Relaxed structures: ZrTi3O8

Hydrostatic pressure was applied to ZrTi3O8. The atoms and the lattice relaxed at each pressure.

ZrTi3O8 (P-4m2), at 4 GPa, relaxed in PBE (VASP):
{"group": "P-4m2", "cell": {"a": 3.843, "c": 9.86}, "sites": [["O", "2e", 0, 0, 0.223], ["O", "2f", 0.5, 0.5, 0.2997], ["O", "2g", 0, 0.5, 0.0612], ["O", "2g", 0, 0.5, 0.4631], ["Ti", "1c", 0.5, 0.5, 0.5], ["Ti", "2g", 0, 0.5, 0.2637], ["Zr", "1a", 0, 0, 0]]}

ZrTi3O8 (P-4m2), at 8 GPa, relaxed in PBE (VASP):
{"group": "P-4m2", "cell": {"a": 3.828, "c": 9.729}, "sites": [["O", "2e", 0, 0, 0.2247], ["O", "2f", 0.5, 0.5, 0.298], ["O", "2g", 0, 0.5, 0.0604], ["O", "2g", 0, 0.5, 0.4651], ["Ti", "1c", 0.5, 0.5, 0.5], ["Ti", "2g", 0, 0.5, 0.264], ["Zr", "1a", 0, 0, 0]]}

ZrTi3O8 (P-4m2), at 12 GPa, relaxed in PBE (VASP):
{"group": "P-4m2", "cell": {"a": 3.816, "c": 9.598}, "sites": [["O", "2e", 0, 0, 0.2266], ["O", "2f", 0.5, 0.5, 0.2962], ["O", "2g", 0, 0.5, 0.0594], ["O", "2g", 0, 0.5, 0.4673], ["Ti", "1c", 0.5, 0.5, 0.5], ["Ti", "2g", 0, 0.5, 0.2643], ["Zr", "1a", 0, 0, 0]]}

ZrTi3O8 (P-4m2), at 16 GPa, relaxed in PBE (VASP):
{"group": "P-4m2", "cell": {"a": 3.806, "c": 9.467}, "sites": [["O", "2e", 0, 0, 0.2285], ["O", "2f", 0.5, 0.5, 0.2944], ["O", "2g", 0, 0.5, 0.0583], ["O", "2g", 0, 0.5, 0.4695], ["Ti", "1c", 0.5, 0.5, 0.5], ["Ti", "2g", 0, 0.5, 0.2647], ["Zr", "1a", 0, 0, 0]]}
